Relaxed structures: KLi4NbO5

One point defect at a time was put into KLi4NbO5: O vacancy (site 3 of 5); O vacancy (site 4 of 5); Li-on-Nb antisite. The perfect cell has 44 atoms. Its lattice was held, and the atoms relaxed.

KLi4NbO5 (P-1), relaxed in r2SCAN:
{"group": "P-1", "cell": {"a": 5.778, "b": 5.89, "c": 8.213, "alpha": 88.1, "beta": 79.06, "gamma": 60.74}, "sites": [["K", "2i", 0.3854, 0.7638, 0.4176], ["Li", "2i", 0.092, 0.6047, 0.8981], ["Li", "2i", 0.1143, 0.336, 0.3858], ["Li", "2i", 0.3399, 0.0014, 0.1212], ["Li", "2i", 0.4051, 0.389, 0.0841], ["Nb", "2i", 0.144, 0.0607, 0.8013], ["O", "2i", 0.0251, 0.8363, 0.7216], ["O", "2i", 0.0757, 0.2881, 0.6311], ["O", "2i", 0.2201, 0.7648, 0.034], ["O", "2i", 0.259, 0.2439, 0.947], ["O", "2i", 0.4785, 0.1834, 0.2744]]}

A neutral O vacancy (site 3 of 5) in KLi4NbO5 (P-1), 44-atom cell, relaxed in r2SCAN:
43
Lattice="-2.9021 5.1369 0.0153 4.2183 0.5859 -8.0434 -8.6533 -5.1432 -0.0143" pbc="T T T"
O -0.921 -0.677 -7.75
O -6.687 -0.673 -7.747
O -3.691 -0.721 -7.605
O -0.799 4.436 -7.605
Li -3.736 2.516 -7.378
Li 2.112 2.572 -7.281
Li -3.667 -2.599 -7.22
Li -0.878 2.551 -7.238
Li -5.174 0.517 -7.056
Li 0.551 0.487 -7.084
Nb -2.257 0.135 -6.452
Nb 0.616 5.288 -6.426
O -3.622 1.357 -5.851
O -6.58 1.254 -5.783
O -0.81 1.272 -5.83
O 2.16 1.371 -5.823
O -8.037 -1.111 -5.064
O -2.25 -1.105 -5.064
Li 0.652 2.095 -4.961
Li -5.097 2.09 -4.936
K -5.145 -0.908 -4.709
K -2.26 4.28 -4.665
K -5.112 -3.713 -3.373
K -2.195 1.455 -3.42
Li -8.012 -1.525 -3.099
Li -2.203 -1.465 -3.108
O 0.687 1.69 -2.974
O -5.045 1.762 -2.951
O -9.496 -0.78 -2.204
O -6.562 -0.758 -2.207
O -3.646 -0.666 -2.182
O -0.746 -0.662 -2.235
Nb -5.111 0.433 -1.668
Nb -7.947 -4.703 -1.612
Li -7.935 0.035 -0.971
Li -2.102 0.04 -0.996
Li -6.547 -1.989 -0.798
Li -3.658 3.194 -0.818
Li -9.376 -1.966 -0.689
Li -3.59 -1.928 -0.704
O -6.546 -3.866 -0.426
O -6.45 1.241 -0.322
O -0.648 1.211 -0.242

A neutral O vacancy (site 3 of 5) in KLi4NbO5 (P-1), 44-atom cell, relaxed in PBEsol:
43
Lattice="-2.8969 5.1463 0.0212 4.2011 0.5721 -8.0132 -8.6198 -5.1425 -0.024" pbc="T T T"
O -6.665 -0.659 -7.757
O -0.921 -0.667 -7.771
O -3.687 -0.733 -7.589
O -0.806 4.428 -7.584
Li -3.73 2.525 -7.323
Li -3.651 -2.607 -7.173
Li -0.863 2.548 -7.182
Li 2.087 2.572 -7.236
Li 0.548 0.466 -7.061
Li -5.159 0.501 -7.031
Nb -2.25 0.127 -6.449
Nb 0.606 5.283 -6.417
O -6.552 1.226 -5.75
O -0.799 1.238 -5.796
O -3.609 1.333 -5.813
O 2.154 1.348 -5.791
O -8.011 -1.132 -5.074
O -2.233 -1.137 -5.077
Li -5.081 2.08 -4.906
Li 0.651 2.085 -4.937
K -5.129 -0.882 -4.67
K -2.262 4.316 -4.606
K -5.101 -3.757 -3.405
K -2.181 1.431 -3.418
Li -7.992 -1.522 -3.104
Li -2.196 -1.461 -3.11
O 0.686 1.707 -2.935
O -5.036 1.783 -2.898
O -9.464 -0.758 -2.213
O -6.553 -0.729 -2.216
O -3.638 -0.646 -2.192
O -0.752 -0.638 -2.241
Nb -7.914 -4.703 -1.594
Nb -5.103 0.428 -1.643
Li -7.917 0.053 -0.966
Li -2.096 0.061 -0.988
Li -6.536 -1.991 -0.822
Li -3.652 3.2 -0.838
Li -9.344 -1.971 -0.717
Li -3.564 -1.94 -0.731
O -6.513 -3.86 -0.419
O -6.423 1.228 -0.283
O -0.647 1.203 -0.216

A neutral O vacancy (site 4 of 5) in KLi4NbO5 (P-1), 44-atom cell, relaxed in r2SCAN:
43
Lattice="-2.9021 5.1369 0.0153 4.2183 0.5859 -8.0434 -8.6533 -5.1432 -0.0143" pbc="T T T"
O -0.913 -0.657 -7.754
O -6.704 -0.668 -7.718
O -3.689 -0.686 -7.607
O -0.772 4.408 -7.595
Li -3.764 2.528 -7.354
Li 2.071 2.491 -7.371
Li -3.752 -2.6 -7.273
Li -0.784 2.528 -7.205
Li -5.217 0.517 -7.06
Li 0.615 0.491 -7.052
Nb -2.269 0.161 -6.438
Nb 0.624 5.206 -6.408
O -6.621 1.214 -5.775
O -0.802 1.244 -5.792
O 2.162 1.26 -5.827
O -3.626 1.377 -5.818
O -2.272 -1.11 -5.067
Li 0.694 2.048 -4.979
Li -5.138 2.082 -4.935
K -2.375 4.23 -4.669
K -5.016 -0.835 -4.644
K -5.073 -3.619 -3.343
K -2.188 1.487 -3.323
Li -2.212 -1.511 -3.086
O 0.736 1.72 -3.075
Li -7.999 -1.501 -3.045
O -5.076 1.682 -2.949
O -3.701 -0.792 -2.189
O -9.475 -0.725 -2.223
O -6.519 -0.699 -2.224
O -0.723 -0.695 -2.247
Nb -7.967 -4.632 -1.682
Nb -5.071 0.416 -1.577
Li -7.947 0.074 -0.975
Li -2.125 0.066 -0.979
Li -6.551 -1.962 -0.789
Li -3.633 3.151 -0.804
Li -3.584 -1.962 -0.665
Li -9.403 -1.864 -0.704
O -0.675 1.405 -0.515
O -6.572 -3.849 -0.433
O -3.659 1.257 -0.403
O -6.429 1.218 -0.257

A neutral O vacancy (site 4 of 5) in KLi4NbO5 (P-1), 44-atom cell, relaxed in PBEsol:
43
Lattice="-2.8969 5.1463 0.0212 4.2011 0.5721 -8.0132 -8.6198 -5.1425 -0.024" pbc="T T T"
O -0.91 -0.655 -7.759
O -6.688 -0.653 -7.73
O -3.682 -0.697 -7.597
O -0.776 4.399 -7.576
Li -3.76 2.533 -7.297
Li 2.057 2.485 -7.318
Li -3.737 -2.608 -7.233
Li -0.781 2.52 -7.15
Li -5.198 0.499 -7.034
Li 0.608 0.464 -7.025
Nb -2.266 0.149 -6.435
Nb 0.616 5.188 -6.4
O -0.795 1.208 -5.758
O 2.155 1.214 -5.791
O -3.619 1.348 -5.782
O -6.601 1.178 -5.746
O -2.266 -1.142 -5.078
Li 0.694 2.049 -4.958
Li -5.126 2.073 -4.906
K -4.993 -0.812 -4.591
K -2.372 4.267 -4.605
K -5.063 -3.67 -3.38
K -2.18 1.454 -3.35
Li -2.205 -1.507 -3.086
Li -7.972 -1.492 -3.05
O 0.738 1.735 -3.046
O -5.066 1.708 -2.91
O -0.727 -0.67 -2.25
O -3.686 -0.767 -2.194
O -9.444 -0.696 -2.233
O -6.503 -0.669 -2.229
Nb -7.936 -4.624 -1.666
Nb -5.054 0.423 -1.552
Li -7.921 0.096 -0.973
Li -2.119 0.083 -0.979
Li -6.531 -1.961 -0.815
Li -3.629 3.152 -0.826
Li -3.567 -1.972 -0.694
Li -9.368 -1.86 -0.733
O -0.677 1.409 -0.49
O -6.542 -3.845 -0.424
O -3.643 1.264 -0.385
O -6.41 1.213 -0.223

A neutral Li-on-Nb antisite in KLi4NbO5 (P-1), 44-atom cell, spin-polarized, relaxed in r2SCAN:
44
Lattice="-2.9021 5.1369 0.0153 4.2183 0.5859 -8.0434 -8.6533 -5.1432 -0.0143" pbc="T T T"
O -6.67 -0.71 -7.778
O -3.673 -0.717 -7.605
O -0.748 4.333 -7.639
O -0.891 -0.837 -7.472
Li -0.765 2.438 -7.403
Li 2.119 2.488 -7.357
Li -3.693 -2.599 -7.262
Li -3.842 2.459 -7.327
Li 0.571 0.477 -7.15
Li -5.195 0.462 -7.038
Nb -2.262 0.157 -6.42
Nb 0.642 5.208 -6.438
O -0.84 1.345 -5.858
O 2.131 1.251 -5.898
O -6.605 1.253 -5.835
O -3.666 1.39 -5.819
O -7.953 -1.146 -5.049
O -2.354 -0.995 -4.96
Li 0.671 2.046 -4.983
Li -5.164 2.214 -5.013
K -2.286 4.135 -4.835
K -5.086 -0.596 -4.42
K -5.073 -3.688 -3.423
K -2.31 1.474 -3.284
Li -7.988 -1.531 -3.126
Li -2.261 -1.391 -3.111
O -5.181 1.86 -3.09
O 0.726 1.69 -3.009
O -0.72 -0.72 -2.275
O -9.434 -0.781 -2.213
O -6.515 -0.603 -2.162
O -3.718 -0.655 -2.061
Nb -7.93 -4.704 -1.657
Li -5.1 0.634 -1.586
Li -2.061 0.025 -0.941
Li -7.987 0.054 -0.931
Li -3.632 3.113 -0.876
Li -9.343 -1.967 -0.7
Li -6.438 -1.882 -0.744
Li -3.666 -1.923 -0.628
O -6.559 -3.867 -0.457
O -3.516 1.224 -0.543
O -0.616 1.204 -0.331
O -6.533 1.13 -0.225

A neutral Li-on-Nb antisite in KLi4NbO5 (P-1), 44-atom cell, spin-polarized, relaxed in PBEsol:
44
Lattice="-2.8969 5.1463 0.0212 4.2011 0.5721 -8.0132 -8.6198 -5.1425 -0.024" pbc="T T T"
O -6.643 -0.693 -7.786
O -3.662 -0.729 -7.622
O -0.741 4.316 -7.609
O -0.884 -0.849 -7.481
Li -0.754 2.439 -7.314
Li -3.817 2.46 -7.271
Li 2.097 2.491 -7.296
Li -3.667 -2.593 -7.224
Li 0.57 0.445 -7.144
Li -5.172 0.448 -7.019
Nb -2.252 0.143 -6.435
Nb 0.637 5.2 -6.424
O 2.118 1.214 -5.859
O -6.583 1.238 -5.824
O -3.671 1.345 -5.781
O -0.831 1.301 -5.806
O -7.908 -1.173 -5.063
O -2.353 -1.035 -4.981
Li -5.179 2.187 -4.954
Li 0.669 2.035 -4.939
K -2.303 4.178 -4.772
K -5.05 -0.559 -4.347
K -5.057 -3.678 -3.462
K -2.363 1.434 -3.301
Li -7.982 -1.479 -3.135
Li -2.253 -1.424 -3.115
O -7.907 -3.401 -2.982
O -5.224 1.836 -3.037
O -0.722 -0.699 -2.285
O -9.449 -0.758 -2.244
O -6.554 -0.494 -2.195
O -3.62 -0.638 -2.025
Nb -7.903 -4.687 -1.646
Li -5.071 0.626 -1.559
Li -7.947 0.085 -0.953
Li -2.055 0.011 -0.948
Li -3.619 3.108 -0.897
Li -6.399 -1.856 -0.804
Li -9.315 -1.966 -0.745
Li -3.612 -1.982 -0.659
O -6.524 -3.857 -0.464
O -3.493 1.241 -0.517
O -0.625 1.196 -0.3
O -6.489 1.101 -0.147
